Relaxed structures: BaBiO3

In BaBiO3, every Bi atom was replaced by P, Mo or Pb. Each began in the structure of BaBiO3, and the atoms and the lattice relaxed within its symmetry.

BaPO3 (I4/mmm), unstable to distortion according to a learned potential, relaxed in PBEsol (GPAW):
{"group": "I4/mmm", "cell": {"a": 5.868, "c": 7.562}, "sites": [["Ba", "4d", 0, 0.5, 0.25], ["O", "4e", 0, 0, 0.2209], ["O", "8h", 0.2012, 0.2012, 0.5], ["P", "2a", 0, 0, 0], ["P", "2b", 0, 0, 0.5]]}

BaPbO3 (Imma), relaxed in PBEsol (GPAW):
{"group": "Imma", "cell": {"a": 6.02, "b": 8.512, "c": 6.109}, "sites": [["Ba", "4e", 0, 0.25, 0.5059], ["O", "4e", 0, 0.25, 0.0687], ["O", "8g", 0.25, 0.0392, 0.75], ["Pb", "4a", 0, 0, 0]]}

BaMoO3 (C2/m), held on the lattice of BaBiO3, spin-polarized, relaxed in PBEsol (GPAW):
{"group": "C2/m", "cell": {"a": 10.605, "b": 6.127, "c": 6.192, "beta": 125.31}, "sites": [["Ba", "4i", 0.2494, 0, 0.7488], ["Mo", "2a", 0, 0, 0], ["Mo", "2d", 0, 0.5, 0.5], ["O", "4i", 0.2439, 0.5, 0.7436], ["O", "8j", 0.0002, 0.2571, 0.2582]]}
